Magnetic moments of Sr3MnTaO7 (Aea2)

The starting structure is that of Sr3CoTaO7 (C2), with Co replaced by Mn.

VASP relaxed the atoms and the lattice in PBE+U, with PBE PAW potentials (O, Mn_pv, Sr_sv, Ta_pv), a 520 eV cutoff, Gaussian smearing of 0.05 eV, U = 3.9 eV on Mn d and 4×4×4 k-points along the computed cell's own vectors. r2SCAN was run once at that geometry, with no U, from the same starting spins. The spins are collinear and spin–orbit coupling is left out, so no moment has an orbital part. An atom's moment is the part within a sphere round it, so the atoms' moments needn't add up to the cell's. In a test, such moments on V to Ni lay typically 0.2 to 0.4 μB from measured ordered moments. In a test, a search of spin orders like the one below ended with antiparallel spins for three in four known antiferromagnets, and with parallel ones for seven in eight ferromagnets.

Computing times, on virtual CPUs of a shared server
Method | k-points | Work | Runs | Total CPU time
PBE+U (VASP) | 4×4×4 | 1 cell of 24 atoms, relaxed | 5 | 2.5 h
r2SCAN (VASP) | 4×4×4 | 1 cell of 24 atoms, fixed geometry | 1 | 74 min
A total includes any relaxation, mostly from another method's geometry, and further runs for band edges, spin states, other properties or references, whose cells and meshes can differ.

A machine-learned potential finds that the relaxed structure, once disturbed, distorts and gains about 5 meV per atom or more. The PBE+U formation energy is against the pure elements, each relaxed by the same method but with no U on Mn. It includes the fitted corrections of Wang et al. (2021) that the Materials Project uses: −0.687 eV for each O and −1.668 eV for each Mn. In a test on known compounds, such values lay typically 0.05 eV per atom from measured enthalpies, and over 0.18 in one case of ten. It doesn't show whether the crystal is stable against other compounds.

The crystal is orthorhombic, Aea2 (No. 41), with a = 5.633 Å, b = 5.633 Å, c = 21.312 Å. These and the sites are of the conventional cell, and the computed one has 24 atoms.

Element | Site | Position | Spin moment in PBE+U (μB) | Spin moment in r2SCAN (μB)
O | 4a | 0, 0, 0.1987 | 0.00 | 0.02
O | 4a | 0, 0, 0.8065 | 0.00 | 0.00
O | 4a | 0, 0, 0.9930 | 0.00 | 0.00
O | 8b | 0.2420, 0.2420, 0.0958 | −0.02 | 0.03
O | 8b | 0.2502, 0.2503, 0.3988 | 0.00 | 0.00
Mn | 4a | 0, 0, 0.1019 | 3.90 | 3.73
Sr | 4a | 0, 0, 0.5177 | 0.00 | 0.00
Sr | 4a | 0, 0, 0.3080 | 0.00 | 0.00
Sr | 4a | 0, 0, 0.6818 | 0.00 | 0.00
Ta | 4a | 0, 0, 0.9025 | 0.00 | 0.00

Property | Method and value
Net spin moment of the 24-atom cell | PBE+U gives 8.00 μB, r2SCAN gives 7.91 μB
Formation energy | PBE+U gives −3.098 eV/atom
Volume | PBE+U gives 14.09 Å³ per atom

In PBE+U the state given has parallel spins, and a gap at the computed k-points. Its spins started with sizes of 5 μB on Mn. The crystal was first relaxed from a start with parallel spins, and one other pattern of signs was then tried at that geometry. The first state is the one given. The other had antiparallel spins that cancel, and lay 120 meV per atom of Mn above it. An order that wasn't tried may lie lower. The relaxation kept the symmetry of the atoms and their starting spins. Any distortions of under 0.02 Å were then averaged out. The crystal started in the space group C2 and ended in Aea2.